Relaxed structures: Mo3CrN4

In Mo3CrN4, one Cr atom in 4 was replaced by V, Mn or In. All runs used one cell of 32 atoms, in which the atoms and the lattice relaxed.

Mo3CrN4 (P-3m1), relaxed in PBE (doubtful):
{"group": "P-3m1", "cell": {"a": 2.838, "c": 11.063}, "sites": [["Cr", "1a", 0, 0, 0], ["Mo", "1b", 0, 0, 0.5], ["Mo", "2c", 0, 0, 0.2407], ["N", "2d", "1/3", "2/3", 0.6344], ["N", "2d", "1/3", "2/3", 0.8841]]}

V substituting for Cr in Mo3CrN4 (P-3m1), 1 in 4, spin-polarized, relaxed in PBE (doubtful):
{"group": "P-3m1", "cell": {"a": 5.68, "c": 11.091}, "sites": [["Cr", "3e", 0, 0.5, 0], ["Mo", "1b", 0, 0, 0.5], ["Mo", "2c", 0, 0, 0.242], ["Mo", "3f", 0, 0.5, 0.5], ["Mo", "6i", 0.0002, 0.5001, 0.7587], ["N", "2d", "1/3", "2/3", 0.6344], ["N", "2d", "1/3", "2/3", 0.8837], ["N", "6i", 0.1668, 0.3337, 0.3661], ["N", "6i", 0.1669, 0.3338, 0.117], ["V", "1a", 0, 0, 0]]}

V substituting for Cr in Mo3CrN4 (P-3m1), 1 in 4, spin-polarized, relaxed in r2SCAN (doubtful):
{"group": "P-3m1", "cell": {"a": 5.7, "c": 11.07}, "sites": [["Cr", "3e", 0, 0.5, 0], ["Mo", "1b", 0, 0, 0.5], ["Mo", "2c", 0, 0, 0.2428], ["Mo", "3f", 0, 0.5, 0.5], ["Mo", "6i", 0.0012, 0.5006, 0.7572], ["N", "2d", "1/3", "2/3", 0.6342], ["N", "2d", "1/3", "2/3", 0.8828], ["N", "6i", 0.1667, 0.3335, 0.366], ["N", "6i", 0.1681, 0.3362, 0.1184], ["V", "1a", 0, 0, 0]]}

In substituting for Cr in Mo3CrN4 (P-3m1), 1 in 4, spin-polarized, relaxed in PBE (doubtful):
{"group": "P-3m1", "cell": {"a": 5.726, "c": 11.266}, "sites": [["Cr", "3e", 0, 0.5, 0], ["In", "1a", 0, 0, 0], ["Mo", "1b", 0, 0, 0.5], ["Mo", "2c", 0, 0, 0.2497], ["Mo", "3f", 0, 0.5, 0.5], ["Mo", "6i", 0.0006, 0.5003, 0.2464], ["N", "2d", "1/3", "2/3", 0.6324], ["N", "2d", "1/3", "2/3", 0.8829], ["N", "6i", 0.1673, 0.3345, 0.3701], ["N", "6i", 0.1727, 0.3453, 0.1301]]}

In substituting for Cr in Mo3CrN4 (P-3m1), 1 in 4, spin-polarized, relaxed in r2SCAN (doubtful):
{"group": "P-3m1", "cell": {"a": 5.738, "c": 11.183}, "sites": [["Cr", "3e", 0, 0.5, 0], ["In", "1a", 0, 0, 0], ["Mo", "1b", 0, 0, 0.5], ["Mo", "2c", 0, 0, 0.2496], ["Mo", "3f", 0, 0.5, 0.5], ["Mo", "6i", 0, 0.5, 0.2461], ["N", "2d", "1/3", "2/3", 0.6334], ["N", "2d", "1/3", "2/3", 0.8833], ["N", "6i", 0.1674, 0.3348, 0.3692], ["N", "6i", 0.1722, 0.3443, 0.1269]]}
